Relaxed structures: Ti4CdAlC2

In Ti4CdAlC2, every Ti atom was replaced by Zr, Nb or Hf. Each began in the structure of Ti4CdAlC2, and the atoms and the lattice relaxed within its symmetry.

Hf4CdAlC2 (P-6m2), held on the lattice of Ti4CdAlC2, relaxed in PBE (Quantum ESPRESSO):
{"group": "P-6m2", "cell": {"a": 3.082, "c": 14.152}, "sites": [["Al", "1a", 0, 0, 0], ["C", "2h", "1/3", "2/3", 0.245], ["Cd", "1f", "2/3", "1/3", 0.5], ["Hf", "2g", 0, 0, 0.3332], ["Hf", "2i", "2/3", "1/3", 0.1547]]}
